Relaxed structures: LaSb

The crystal structure of LaSb was changed from Pm-3m to wurtzite, P4/mmm or zinc blende. The composition was held, and the atoms and the lattice relaxed within each structure's symmetry.

LaSb (Pm-3m), unstable to distortion according to a learned potential, relaxed in SCAN+rVV10 (VASP):
{"group": "Pm-3m", "cell": {"a": 3.943}, "sites": [["La", "1a", 0, 0, 0], ["Sb", "1b", 0.5, 0.5, 0.5]]}

LaSb (P63/mmc), relaxed in r2SCAN (VASP):
{"group": "P6_3/mmc", "cell": {"a": 5.554, "c": 6.498}, "sites": [["La", "2d", "1/3", "2/3", 0.75], ["Sb", "2c", "1/3", "2/3", 0.25]]}

LaSb (P63/mmc), relaxed in PBEsol (VASP):
{"group": "P6_3/mmc", "cell": {"a": 5.484, "c": 6.397}, "sites": [["La", "2d", "1/3", "2/3", 0.75], ["Sb", "2c", "1/3", "2/3", 0.25]]}

LaSb (P63/mmc), relaxed in SCAN+rVV10 (VASP):
{"group": "P6_3/mmc", "cell": {"a": 5.512, "c": 6.467}, "sites": [["La", "2d", "1/3", "2/3", 0.75], ["Sb", "2c", "1/3", "2/3", 0.25]]}

LaSb (P4/mmm), relaxed in r2SCAN (VASP):
{"group": "P4/mmm", "cell": {"a": 4.205, "c": 3.448}, "sites": [["La", "1a", 0, 0, 0], ["Sb", "1d", 0.5, 0.5, 0.5]]}

LaSb (P4/mmm), relaxed in PBEsol (VASP):
{"group": "P4/mmm", "cell": {"a": 4.131, "c": 3.396}, "sites": [["La", "1a", 0, 0, 0], ["Sb", "1d", 0.5, 0.5, 0.5]]}

LaSb (P4/mmm), relaxed in SCAN+rVV10 (VASP):
{"group": "P4/mmm", "cell": {"a": 4.179, "c": 3.415}, "sites": [["La", "1a", 0, 0, 0], ["Sb", "1d", 0.5, 0.5, 0.5]]}

LaSb (F-43m), unstable to distortion according to a learned potential, relaxed in r2SCAN (VASP):
{"group": "F-43m", "cell": {"a": 7.275}, "sites": [["La", "4a", 0, 0, 0], ["Sb", "4d", 0.25, 0.25, 0.75]]}

LaSb (F-43m), unstable to distortion according to a learned potential, relaxed in PBEsol (VASP):
{"group": "F-43m", "cell": {"a": 7.181}, "sites": [["La", "4a", 0, 0, 0], ["Sb", "4d", 0.25, 0.25, 0.75]]}

LaSb (F-43m), unstable to distortion according to a learned potential, relaxed in SCAN+rVV10 (VASP):
{"group": "F-43m", "cell": {"a": 7.225}, "sites": [["La", "4a", 0, 0, 0], ["Sb", "4d", 0.25, 0.25, 0.75]]}
